Crystal record: PbBi2HfO6 (R3)

PbBi2HfO6 was modelled from SrBi2HfO6 (R3) by replacing Sr by Pb.

How was it computed?
HSE06: hybrid DFT (VASP), gave the structure
r2SCAN: meta-GGA DFT (VASP), relaxed for itself
MACE-MPA-0+D3(BJ): machine-learned potential, relaxed for itself
SCAN: meta-GGA DFT (VASP), relaxed for itself

Computing times, on virtual CPUs of a shared Intel Xeon server
Method | k-points | One run
HSE06 (VASP) | 2×2×2 | 7.3 min on 4 CPUs
r2SCAN (VASP) | 5×5×5 | 5.5 min on 2 CPUs
SCAN (VASP) | 5×5×5 | 4.6 min on 2 CPUs
v2-sregTM (VASP) | 5×5×5 | 4.1 min on 2 CPUs
DD-RSH-CAM (VASP) | 3×3×3 | 6.7 min on 12 CPUs
HSE06+BSE (VASP) | 5×5×5 | 26 min on 16 CPUs
MACE-MPA-0+D3(BJ) | n/a | under 1 s on 1 CPU
One run is the wall time to compute the 10-atom cell from scratch, at fixed geometry with those k-points, plus any analysis of its bands, orbitals and charges, which differs between methods. One run of DD-RSH-CAM (VASP) leaves out the run for its permittivity. Semilocal runs correct the energies, forces and stresses of HSE06 (VASP) for a coarse k-mesh, and a single run's time leaves them out. The time of a method with +BSE in its name includes its semilocal bands and screening, but not the run whose gap it borrows.

Spin-orbit coupling is left out of the properties listed below, though the crystal holds Bi and Pb. Optical values are for the mean permittivity over polarisations, from direct transitions, broadened by 0.1 eV or more, and lack excitons, local fields and phonons. They have a k-mesh of their own (8×8×8), which can leave them a few per cent off. For HSE06 they come from its own bands, often on a coarser mesh. The onset of absorption is not the band gap. In tests on known crystals, it was typically 23% too low in PBEsol and 8% too low in r2SCAN, but 9% too high with the hybrid HSE06. In tests on transparent crystals, the index at 589 nm was typically 11% too high in PBEsol and 6% too high in r2SCAN, and 3 or 4% off with the hybrid HSE06. In tests on known crystals, the index and extinction at 193 nm were typically 0.1 off, and at times 0.6. A method whose gap is too narrow can find absorption in a crystal that is really transparent at that wavelength. The HSE06 k-mesh is coarse, which can put its gap about 0.1 eV off.

What does the calculation predict?
Property | HSE06 | r2SCAN | MACE-MPA-0+D3(BJ) | SCAN
Band gap (eV) | 3.31 | 2.56 | n/a | 2.42
Formation energy (eV/atom) | −1.821 | −1.990 | −2.043 | −1.957
Volume per atom (Å³) | 15.85 | 15.67 | 15.71 | 15.44
Onset of strong absorption (10 per μm), in eV | 3.83 | 3.09 | n/a | n/a
Reflectance at 589 nm (%) | 16.0 | 20.3 | n/a | n/a
Refractive index at 589 nm | 2.34 | 2.64 | n/a | n/a
Extinction coefficient at 193 nm | 1.41 | 1.85 | n/a | n/a

In HSE06 the gap is indirect; the valence edge is mainly O p. Excitons were added by the Bethe-Salpeter equation (HSE06+BSE, in VASP), on r2SCAN bands moved rigidly to the gap of HSE06. The equation's k-mesh and limited bands can put its refractive index 5% off, or 10% near the absorption edge. HSE06's gap is often 1 to 3 eV too narrow in a wide-gap crystal, and about 1 eV in a thin film, which puts the excitons too low by as much, and an index up to 15% too high. In HSE06+BSE, the mean refractive index at 589 nm is 2.67.

What is known of its stability?
At 0 K, MACE-MPA-0+D3(BJ) finds a vibration that is very soft or unstable.

Where are the atoms?
Trigonal, R3 (No. 146, hexagonal axes), with a = 6.026 Å, c = 15.125 Å
O 9b (0.0700, 0.3302, 0.1215), 9b (0.3208, 0.4066, 0.2806)
Pb 3a (0, 0, 0.9941)
Hf 3a (0, 0, 0.5115)
Bi 3a (0, 0, 0.2164), 3a (0, 0, 0.7181)

Hf has 6 O at 2.04 to 2.18 Å; Pb has 6 O at 2.44 to 2.65 Å.